Relaxed structures: HfZr2TiSi4

One point defect at a time was put into HfZr2TiSi4: Ti vacancy; Ti-on-Zr antisite (site 2 of 2); Hf vacancy. The perfect cell has 32 atoms. Its lattice was held, and the atoms relaxed.

A neutral Ti vacancy in HfZr2TiSi4 (Pm), 32-atom cell, relaxed in r2SCAN:
31
Lattice="-5.197 0 -6.846 5.249 0 -6.8858 -5.223 -7.4946 0.0199" pbc="T T T"
Zr -4.524 -5.618 -12.505
Ti -1.909 -3.748 -11.514
Si -4.462 -3.746 -10.577
Si 0.704 0 -10.596
Si -0.734 -1.875 -10.057
Si -5.957 -5.619 -10.037
Zr -3.24 -5.633 -9.071
Zr -3.24 -1.862 -9.088
Zr 1.983 -1.862 -9.09
Hf -5.82 -3.747 -8.062
Hf -0.597 -3.747 -8.082
Hf -0.617 0 -8.081
Si 1.973 -3.761 -7.143
Si -3.25 -3.734 -7.123
Si -3.285 0 -7.105
Si 1.945 0 -7.134
Si -1.852 -5.626 -6.514
Si 3.371 -1.869 -6.534
Si -1.872 -1.846 -6.455
Si -7.095 -5.648 -6.435
Zr 0.703 -1.893 -5.666
Zr -4.52 -5.601 -5.646
Zr -4.55 -1.876 -5.639
Ti -1.935 -3.746 -4.648
Ti 3.275 0 -4.637
Si 0.734 0 -3.775
Si -4.488 -3.749 -3.711
Si -0.761 -1.848 -3.25
Si -5.984 -5.647 -3.23
Zr -3.266 -5.632 -2.222
Hf -0.636 0 -1.208

A neutral Ti vacancy in HfZr2TiSi4 (Pm), 32-atom cell, relaxed in PBEsol:
31
Lattice="-5.1641 0 -6.7893 5.2203 0 -6.8322 -5.1922 -7.46 0.0214" pbc="T T T"
Zr -4.491 -5.589 -12.404
Ti -1.897 -3.725 -11.417
Si -4.428 -3.725 -10.49
Si 0.736 0 -10.521
Si -5.923 -5.598 -9.958
Si -0.73 -1.862 -9.979
Zr -3.222 -5.603 -8.992
Zr -3.221 -1.851 -9.011
Zr 1.97 -1.857 -9.014
Hf -5.79 -3.731 -7.997
Hf -0.598 -3.729 -8.018
Hf -0.615 0 -8.017
Si -3.233 -3.712 -7.065
Si 1.959 -3.748 -7.087
Si 1.929 0 -7.079
Si -3.272 0 -7.044
Si -1.832 -5.599 -6.459
Si 3.36 -1.861 -6.481
Si -7.041 -5.631 -6.359
Si -1.849 -1.829 -6.381
Zr -4.483 -5.573 -5.601
Zr -4.519 -1.871 -5.593
Zr 0.71 -1.887 -5.623
Ti -1.925 -3.735 -4.606
Ti 3.262 0 -4.606
Si 0.744 0 -3.75
Si -4.456 -3.735 -3.679
Si -5.964 -5.63 -3.217
Si -0.772 -1.83 -3.239
Zr -3.249 -5.609 -2.2
Hf -0.636 0 -1.201

A neutral Ti-on-Zr antisite (site 2 of 2) in HfZr2TiSi4 (Pm), 32-atom cell, relaxed in r2SCAN:
32
Lattice="-5.197 0 -6.846 5.249 0 -6.8858 -5.223 -7.4946 0.0199" pbc="T T T"
Ti -4.5 -5.621 -12.503
Ti -1.917 -3.75 -11.499
Si -4.459 -7.464 -10.639
Si -4.459 -3.778 -10.639
Si -5.937 -5.621 -10.076
Si -0.721 -1.865 -10.06
Zr -3.229 -5.621 -9.089
Zr -3.242 -1.877 -9.082
Zr 1.981 -1.871 -9.102
Hf -5.852 -7.479 -8.058
Hf -5.852 -3.763 -8.058
Hf -0.619 -3.75 -8.064
Si -8.531 -7.464 -7.071
Si -3.271 -7.486 -7.122
Si -3.271 -3.756 -7.122
Si 1.915 -3.778 -7.111
Si -7.103 -5.621 -6.461
Si -1.795 -5.621 -6.472
Si -1.866 -1.861 -6.506
Si 3.357 -1.886 -6.526
Zr 0.68 -1.865 -5.664
Zr -4.533 -5.621 -5.638
Zr -4.543 -1.882 -5.644
Ti 3.285 -0.003 -4.662
Ti -7.166 -7.492 -4.613
Ti -1.938 -3.744 -4.642
Si -4.491 -3.745 -3.724
Si 0.732 -0.003 -3.744
Si -5.967 -5.621 -3.168
Si -0.747 -1.882 -3.194
Zr -3.257 -5.621 -2.22
Hf -5.868 -7.491 -1.178

A neutral Ti-on-Zr antisite (site 2 of 2) in HfZr2TiSi4 (Pm), 32-atom cell, relaxed in PBEsol:
32
Lattice="-5.1641 0 -6.7893 5.2203 0 -6.8322 -5.1922 -7.46 0.0214" pbc="T T T"
Ti -4.465 -5.595 -12.401
Ti -1.901 -3.732 -11.405
Si -4.419 -7.431 -10.554
Si -4.418 -3.759 -10.554
Si -5.906 -5.595 -9.997
Si -0.72 -1.856 -9.982
Zr -3.21 -5.595 -9.013
Zr -3.223 -1.868 -9.006
Zr 1.97 -1.862 -9.027
Hf -5.819 -7.444 -7.992
Hf -5.819 -3.746 -7.992
Hf -0.618 -3.732 -8.001
Si -3.257 -7.451 -7.064
Si 1.898 -3.761 -7.054
Si -3.257 -3.739 -7.064
Si -8.486 -7.429 -7.011
Si 3.345 -1.877 -6.471
Si -7.051 -5.595 -6.403
Si -1.774 -5.595 -6.415
Si -1.847 -1.853 -6.449
Zr -4.5 -5.595 -5.592
Zr -4.511 -1.874 -5.598
Zr 0.681 -1.856 -5.62
Ti -7.121 -7.458 -4.573
Ti -1.925 -3.726 -4.604
Ti 3.267 -0.004 -4.625
Si -4.452 -3.728 -3.694
Si 0.74 -0.002 -3.715
Si -0.748 -1.874 -3.171
Si -5.937 -5.595 -3.144
Zr -3.239 -5.595 -2.198
Hf -5.838 -7.458 -1.168

A neutral Hf vacancy in HfZr2TiSi4 (Pm), 32-atom cell, relaxed in r2SCAN:
31
Lattice="-5.197 0 -6.846 5.249 0 -6.8858 -5.223 -7.4946 0.0199" pbc="T T T"
Zr -4.512 -5.636 -12.5
Ti -1.946 -3.751 -11.509
Si -4.495 -3.739 -10.589
Si 0.758 0 -10.604
Si -5.949 -5.626 -10.053
Si -0.726 -1.869 -10.072
Zr -3.235 -5.611 -9.091
Zr -3.224 -1.877 -9.083
Zr 1.988 -1.884 -9.11
Hf -5.848 -3.761 -8.06
Hf -0.625 -3.734 -8.08
Hf -0.62 0 -8.059
Si 1.969 0 -7.17
Si -3.281 -3.755 -7.108
Si 1.942 -3.74 -7.128
Si -3.279 0 -7.123
Si -1.836 -5.654 -6.57
Si 3.387 -1.84 -6.59
Si -7.078 -5.625 -6.48
Si -1.855 -1.869 -6.5
Zr 0.693 -1.857 -5.658
Zr -4.53 -5.637 -5.638
Zr -4.538 -1.858 -5.634
Ti -1.949 0 -4.658
Ti -1.972 -3.744 -4.643
Ti 3.264 0 -4.646
Si -4.521 -3.756 -3.723
Si 0.741 0 -3.714
Si -5.945 -5.661 -3.117
Si -0.722 -1.834 -3.137
Zr -3.249 -5.618 -2.218

A neutral Hf vacancy in HfZr2TiSi4 (Pm), 32-atom cell, relaxed in PBEsol:
31
Lattice="-5.1641 0 -6.7893 5.2203 0 -6.8322 -5.1922 -7.46 0.0214" pbc="T T T"
Zr -4.475 -5.606 -12.395
Ti -1.926 -3.735 -11.416
Si -4.457 -3.718 -10.504
Si 0.767 0 -10.522
Si -5.917 -5.599 -9.975
Si -0.725 -1.861 -9.996
Zr -3.22 -5.582 -9.016
Zr -3.201 -1.873 -9.008
Zr 1.972 -1.878 -9.038
Hf -5.812 -3.745 -7.991
Hf -0.62 -3.715 -8.012
Hf -0.621 0 -7.999
Si 1.932 -3.719 -7.069
Si -3.29 0 -7.078
Si 1.948 0 -7.119
Si -3.261 -3.741 -7.047
Si -1.809 -5.637 -6.522
Si 3.383 -1.823 -6.543
Si -7.031 -5.605 -6.424
Si -1.839 -1.855 -6.445
Zr -4.498 -5.615 -5.59
Zr -4.503 -1.855 -5.585
Zr 0.694 -1.845 -5.611
Ti -1.954 -3.725 -4.606
Ti -1.936 0 -4.619
Ti 3.245 0 -4.611
Si -4.485 -3.742 -3.693
Si 0.75 0 -3.681
Si -5.917 -5.644 -3.078
Si -0.725 -1.816 -3.1
Zr -3.229 -5.587 -2.197
